Relaxed structures: GaBO3

The amount of N in GaBO3 was varied, by putting it in place of one O atom in cells of 40 and 10 atoms. In each cell the atoms and the lattice relaxed.

N substituting for O in GaBO3 (R-3c), 4.17% N, spin-polarized, relaxed in PBE (Quantum ESPRESSO):
40
Lattice="-4.6366 2.6927 -4.8105 -0.0136 5.3618 4.8105 4.6291 2.6726 -4.8145" pbc="T T T"
Ga -0.022 8.038 -7.208
O 0.687 4.168 -6.016
O -1.393 5.37 -6.02
B -0.007 5.366 -6.018
O 0.68 6.568 -6.022
Ga 4.614 2.68 -4.809
Ga -2.322 6.711 -4.812
O -3.02 2.821 -3.613
O 1.614 2.826 -3.608
B -2.314 4.01 -3.61
O -0.931 4.001 -3.635
B 2.303 4.029 -3.611
O 3.689 4.024 -3.614
O -2.987 5.225 -3.56
O 1.61 5.229 -3.611
O -0.707 6.855 -3.638
O 1.36 8.048 -3.584
B -0.021 8.054 -3.611
O -0.716 9.258 -3.611
Ga 2.315 1.353 -2.413
Ga -0.031 5.355 -2.415
Ga 2.293 9.375 -2.41
O 0.695 1.469 -1.204
O -1.382 2.661 -1.222
B 0.001 2.67 -1.204
O 0.701 3.864 -1.186
N -1.625 5.487 -1.204
O 2.991 5.498 -1.205
O -3.734 6.733 -1.215
O 0.916 6.704 -1.2
B 2.3 6.698 -1.203
B -2.357 6.754 -1.204
O -1.649 7.937 -1.192
O 2.989 7.9 -1.202
Ga -2.307 4.04 0.008
Ga -0.007 8.048 -0.014
O -0.685 4.143 1.228
B -0.001 5.345 1.202
O 1.381 5.362 1.206
O -0.717 6.535 1.153

N substituting for O in GaBO3 (R-3c), 16.7% N, spin-polarized, relaxed in PBE (Quantum ESPRESSO):
10
Lattice="-4.6451 0.0399 0.0001 -2.288 -4.0427 0.0001 -2.3341 1.3741 4.8402" pbc="T T T"
Ga -6.914 -3.978 0.01
B -4.614 -2.682 1.21
O -3.234 -2.686 1.21
O -5.314 -1.471 1.21
O -3.014 0.163 1.21
Ga -2.342 -1.338 2.41
N -3.932 -1.196 3.63
O -6.041 0.051 3.599
B -4.664 0.072 3.63
O -6.245 -2.788 3.661
